Computed properties of Hf2Ti2VN5 (I4/mmm)

The starting structure is that of TiN (Fm-3m), with 1/5 of the Ti replaced by V and 2/5 of the Ti replaced by Hf in one ordered arrangement.

The geometry is from PBEsol (Quantum ESPRESSO, 45 Ry cutoff) under symmetry constraints. Values from the machine-learned potential MACE-MPA-0 and PBE (VASP) follow a separate relaxation.

Computing times, on virtual CPUs of a shared server
Method | k-points | One run
PBEsol (Quantum ESPRESSO) | 10×10×10 | 2.9 min on 8 CPUs
PBE (VASP) | 10×10×10 | not given
LAK (VASP) | 10×10×10 | not given
MACE-MPA-0 | n/a | under 1 s on 1 CPU
One run is the wall time to compute the 10-atom cell from scratch, at fixed geometry with those k-points, plus any analysis of its bands, orbitals and charges, which differs between methods.

A machine-learned potential finds that this structure, once disturbed, distorts and gains at least 5 meV per atom. The density of states is a broadened average over interpolated bands, and can be 20% or more from the value at the Fermi level itself.

The crystal is tetragonal (I4/mmm). Its primitive cell in POSCAR format:
Hf2Ti2VN5
1.0
0 -3.0638 0
-3.0638 0 0
1.5319 -1.5319 -10.7724
N Ti V Hf
5 2 1 2
Direct
0.6973 0.3027 0.6053
0.0949 0.9051 0.8102
0.5 0.5 0
0.9051 0.0949 0.1898
0.3027 0.6973 0.3947
0.5921 0.4079 0.8157
0.4079 0.5921 0.1843
0 0 0
0.8051 0.1949 0.3897
0.1949 0.8051 0.6103

At 0 K, MACE-MPA-0 finds it unstable, with imaginary vibration in a supercell of 40 atoms (down to 40i cm⁻¹).

Formation energy (eV/atom): PBEsol gives −1.758, MACE-MPA-0 gives −1.642, PBE gives −1.561
Volume per atom (Å³): PBEsol gives 10.11, MACE-MPA-0 gives 10.46, PBE gives 10.42
Bulk modulus (GPa): MACE-MPA-0 gives 245
Density of states at E_F (states/eV per atom): PBEsol gives 0.48, PBE gives 0.51

It has no band gap in PBEsol, and the states at the Fermi level are mainly V d and Ti d.